Relaxed structures: In2TeSe

Sheets with different numbers of layers were taken from layered In2TeSe, stacked as in the bulk. Each sheet stands free in vacuum, and its atoms and in-plane lattice relaxed.

In2TeSe (Cm), relaxed in PBE+D3(BJ) (VASP):
{"group": "Cm", "cell": {"a": 17.312, "b": 4.186, "c": 12.836, "beta": 123.3}, "sites": [["In", "2a", 0.0156, 0.5, 0.3619], ["In", "2a", 0.1597, 0.5, 0.3231], ["In", "2a", 0.1908, 0, 0.7085], ["In", "2a", 0.3357, 0, 0.674], ["In", "2a", 0.3565, 0.5, 0.0424], ["In", "2a", 0.499, 0.5, 0.0004], ["Se", "2a", 0.0093, 0.5, 0.8763], ["Se", "2a", 0.1724, 0, 0.2011], ["Se", "2a", 0.3995, 0.5, 0.2759], ["Te", "2a", 0.0588, 0.5, 0.6096], ["Te", "2a", 0.2248, 0, 0.9516], ["Te", "2a", 0.3472, 0.5, 0.5329]]}

A sheet of In2TeSe (Cm), 1 layer, relaxed in PBE+D3(BJ) (VASP):
12
Lattice="11.0009 -0.0075 0 -0.7926 4.1074 0 0 0 18.6808" pbc="T T F"
Te 5.493 3.19 6.463
Se 2.294 0.443 6.64
Se 9.458 1.825 6.684
In 7.127 1.375 7.928
In 3.045 2.718 7.87
In 10.198 4.098 7.915
In 0.035 0.007 10.705
In 7.083 1.367 10.719
In 3.052 2.719 10.665
Se 2.355 0.455 11.923
Te 9.469 1.827 12.204
Te 5.428 3.178 12.151

A sheet of In2TeSe (Cm), 2 layers, relaxed in PBE+D3(BJ) (VASP):
24
Lattice="11.0197 -0.0063 0 -0.7935 4.1122 0 0 0 27.2415" pbc="T T F"
Te 5.477 3.19 6.448
Se 2.301 0.444 6.658
Se 9.495 1.832 6.672
In 7.146 1.379 7.876
In 3.044 2.72 7.891
In 10.217 4.104 7.922
In 0.033 0.006 10.715
In 7.108 1.372 10.657
In 3.043 2.72 10.692
Se 2.346 0.453 11.954
Te 5.467 3.188 12.088
Te 9.463 1.826 12.184
Te 4.644 0.896 15.071
Se 0.667 2.261 15.195
Se 7.823 3.642 15.247
In 2.187 0.422 16.444
In 9.374 1.809 16.461
In 5.5 3.194 16.517
In 2.192 0.423 19.239
In 9.413 1.816 19.256
In 5.452 3.185 19.302
Se 0.705 2.269 20.494
Te 4.576 0.883 20.718
Te 7.852 3.648 20.761
